Pt2Co2SiTi3 (Pm)

Pt2Co2SiTi3 was derived from Pt2Ni2SiGe3 (Pm; itself made from NiGe by substitution) by replacing Ni by Co, then replacing Ge by Ti.

We optimised the atoms and lattice with plane-wave PBEsol in VASP, keeping the symmetry. We then ran r2SCAN+rVV10 (VASP) on the result. For comparison we relaxed it with the machine-learned potential PET-OMat-S.

Computing times, on virtual CPUs of a shared Intel Xeon server
Method | k-points | One run
PBEsol (VASP) | 8×11×7 | 2.1 min on 4 CPUs
r2SCAN+rVV10 (VASP) | 8×11×7 | 13 min on 2 CPUs
PET-OMat-S | n/a | under 1 s on 1 CPU
One run is the wall time to compute the 8-atom cell from scratch, at fixed geometry with those k-points, plus any analysis of its bands, orbitals and charges, which differs between methods.

The cell's proportions changed by 50% as it relaxed. The properties listed below are for a state with no moment on Co. The density of states is a broadened average over interpolated bands, and can be 20% or more from the value at the Fermi level itself.

data_Pt2Co2SiTi3
_symmetry_space_group_name_H-M 'Pm'
_symmetry_Int_Tables_number 6
_cell_length_a 4.934
_cell_length_b 4.195
_cell_length_c 5.371
_cell_angle_alpha 90
_cell_angle_beta 97.57
_cell_angle_gamma 90
loop_
_atom_site_label
_atom_site_fract_x
_atom_site_fract_y
_atom_site_fract_z
Si1 0.8749 0 0.6829
Co1 0.1562 0 0.0441
Co2 0.803 0.5 0.9613
Ti1 0.1591 0.5 0.2996
Ti2 0.6506 0 0.1462
Ti3 0.2989 0.5 0.8382
Pt1 0.3532 0 0.5559
Pt2 0.7041 0.5 0.4718

Method | Formation energy (eV/atom) | Volume per atom (Å³) | Bulk modulus (GPa) | Density of states at E_F (states/eV per atom)
PBEsol | −0.668 | 13.78 | n/a | 0.59
PET-OMat-S | −0.616 | 14.29 | 177 | n/a
r2SCAN+rVV10 | n/a | n/a | n/a | 0.51

It has no band gap in PBEsol, and the states at the Fermi level are mainly Ti d and Co d.

At 0 K, PET-OMat-S finds no imaginary vibration in a supercell of 64 atoms.